Computed properties of MnFePtNi5 (Imma)

MnFePtNi5 was modelled from MnFePtNi5 (Amm2; itself made from Ni3Fe by substitution) by rearranging the Mn and Fe atoms into a pattern of space group Imma.

Structure relaxed by PBE in the program VASP. Relaxed separately: the machine-learned potential MACE-MPA-0.

Computing times, on virtual CPUs of a shared server
Method | k-points | One run
PBE (VASP) | 6×6×6 | 4.4 min on 16 CPUs
MACE-MPA-0 | n/a | under 1 s on 1 CPU
One run is the wall time to compute the 16-atom cell from scratch, at fixed geometry with those k-points, plus any analysis of its bands, orbitals and charges, which differs between methods.

The density of states is a broadened average over interpolated bands, and can be 20% or more from the value at the Fermi level itself. The formation energy's elemental references include antiferromagnetic fcc Mn. The spins were started parallel, and another order may lie lower.

Property | PBE | MACE-MPA-0
Formation energy (eV/atom) | −0.155 | −0.153
Spin moment per atom (μB) | 1.24 | n/a
Volume per atom (Å³) | 11.97 | 12.00
Bulk modulus (GPa) | n/a | 205
Density of states within 0.4 eV of E_F (states/eV per atom) | 0.81 | n/a

It has no band gap in PBE, and the states at the Fermi level are mainly Ni d.

At 0 K, MACE-MPA-0 finds no imaginary vibration at the zone centre.

data_MnFePtNi5
_symmetry_space_group_name_H-M 'Imma'
_symmetry_Int_Tables_number 74
_cell_length_a 7.235
_cell_length_b 7.273
_cell_length_c 7.277
_cell_angle_alpha 90
_cell_angle_beta 90
_cell_angle_gamma 90
loop_
_atom_site_label
_atom_site_fract_x
_atom_site_fract_y
_atom_site_fract_z
Mn1 0 0.75 0.0091
Fe1 0 0.25 0.5105
Ni1 0 0.0066 0.7469
Ni2 0.2533 0 0
Ni3 0.25 0.25 0.75
Pt1 0.25 0.25 0.25